Relaxed structures: IrAl2

A uniaxial stress strained IrAl2 along [110]. Positive strain is tensile. The atoms and the rest of the lattice relaxed, so that the only stress is the imposed one.

IrAl2 (P4/mmm), +0.5% uniaxial strain along [110], relaxed in PBEsol (GPAW):
{"group": "Cmmm", "cell": {"a": 6.003, "b": 6.052, "c": 2.795}, "sites": [["Al", "4e", 0.25, 0.25, 0], ["Ir", "2d", 0, 0, 0.5]]}

IrAl2 (P4/mmm), +1% uniaxial strain along [110], relaxed in PBEsol (GPAW):
{"group": "Cmmm", "cell": {"a": 5.984, "b": 6.082, "c": 2.794}, "sites": [["Al", "4e", 0.25, 0.25, 0], ["Ir", "2d", 0, 0, 0.5]]}

IrAl2 (P4/mmm), +1.5% uniaxial strain along [110], relaxed in PBEsol (GPAW):
{"group": "Cmmm", "cell": {"a": 5.966, "b": 6.112, "c": 2.793}, "sites": [["Al", "4e", 0.25, 0.25, 0], ["Ir", "2d", 0, 0, 0.5]]}

IrAl2 (P4/mmm), +1.5% uniaxial strain along [110], other dimensions held, relaxed in PBEsol (GPAW):
{"group": "Cmmm", "cell": {"a": 6.022, "b": 6.112, "c": 2.797}, "sites": [["Al", "4e", 0.25, 0.25, 0], ["Ir", "2d", 0, 0, 0.5]]}
